Relaxed structures: MgSn2Cd2S5

Biaxial strain was applied to MgSn2Cd2S5 in the (010) plane. Positive strain is tensile. Indices refer to the conventional cell of the ordered crystal (Imm2). The atoms and the rest of the lattice relaxed, so that the only stress is the imposed one.

MgSn2Cd2S5 (Imm2), relaxed in PBEsol (VASP):
{"group": "Imm2", "cell": {"a": 3.873, "b": 5.533, "c": 19.499}, "sites": [["Cd", "2a", 0, 0, 0.5983], ["Cd", "2a", 0, 0, 0.7987], ["Mg", "2a", 0, 0, 0.3999], ["S", "2b", 0, 0.5, 0.1997], ["S", "2b", 0, 0.5, 0.3946], ["S", "2b", 0, 0.5, 0.6014], ["S", "2b", 0, 0.5, 0.8123], ["S", "2b", 0, 0.5, 0.9953], ["Sn", "2a", 0, 0, 0.203], ["Sn", "2a", 0, 0, 0.9967]]}

MgSn2Cd2S5 (Imm2), -0.8% biaxial strain in the (010) plane, relaxed in PBEsol (VASP):
{"group": "Imm2", "cell": {"a": 3.842, "b": 5.559, "c": 19.343}, "sites": [["Cd", "2a", 0, 0, 0.5982], ["Cd", "2a", 0, 0, 0.7985], ["Mg", "2a", 0, 0, 0.4003], ["S", "2b", 0, 0.5, 0.1993], ["S", "2b", 0, 0.5, 0.3941], ["S", "2b", 0, 0.5, 0.6013], ["S", "2b", 0, 0.5, 0.8125], ["S", "2b", 0, 0.5, 0.9956], ["Sn", "2a", 0, 0, 0.2034], ["Sn", "2a", 0, 0, 0.9968]]}

MgSn2Cd2S5 (Imm2), +0.8% biaxial strain in the (010) plane, relaxed in PBEsol (VASP):
{"group": "Imm2", "cell": {"a": 3.904, "b": 5.508, "c": 19.655}, "sites": [["Cd", "2a", 0, 0, 0.5983], ["Cd", "2a", 0, 0, 0.7989], ["Mg", "2a", 0, 0, 0.3995], ["S", "2b", 0, 0.5, 0.2001], ["S", "2b", 0, 0.5, 0.3952], ["S", "2b", 0, 0.5, 0.6016], ["S", "2b", 0, 0.5, 0.8122], ["S", "2b", 0, 0.5, 0.995], ["Sn", "2a", 0, 0, 0.2025], ["Sn", "2a", 0, 0, 0.9967]]}

MgSn2Cd2S5 (Imm2), +1.6% biaxial strain in the (010) plane, relaxed in PBEsol (VASP):
{"group": "Imm2", "cell": {"a": 3.935, "b": 5.484, "c": 19.811}, "sites": [["Cd", "2a", 0, 0, 0.5983], ["Cd", "2a", 0, 0, 0.799], ["Mg", "2a", 0, 0, 0.3991], ["S", "2b", 0, 0.5, 0.2006], ["S", "2b", 0, 0.5, 0.3958], ["S", "2b", 0, 0.5, 0.6019], ["S", "2b", 0, 0.5, 0.8121], ["S", "2b", 0, 0.5, 0.9947], ["Sn", "2a", 0, 0, 0.2021], ["Sn", "2a", 0, 0, 0.9965]]}

MgSn2Cd2S5 (Imm2), +1.6% biaxial strain in the (010) plane, other dimensions held, relaxed in PBEsol (VASP):
{"group": "Imm2", "cell": {"a": 3.935, "b": 5.533, "c": 19.811}, "sites": [["Cd", "2a", 0, 0, 0.5984], ["Cd", "2a", 0, 0, 0.7991], ["Mg", "2a", 0, 0, 0.3991], ["S", "2b", 0, 0.5, 0.2002], ["S", "2b", 0, 0.5, 0.3953], ["S", "2b", 0, 0.5, 0.6017], ["S", "2b", 0, 0.5, 0.8123], ["S", "2b", 0, 0.5, 0.9952], ["Sn", "2a", 0, 0, 0.2022], ["Sn", "2a", 0, 0, 0.9966]]}
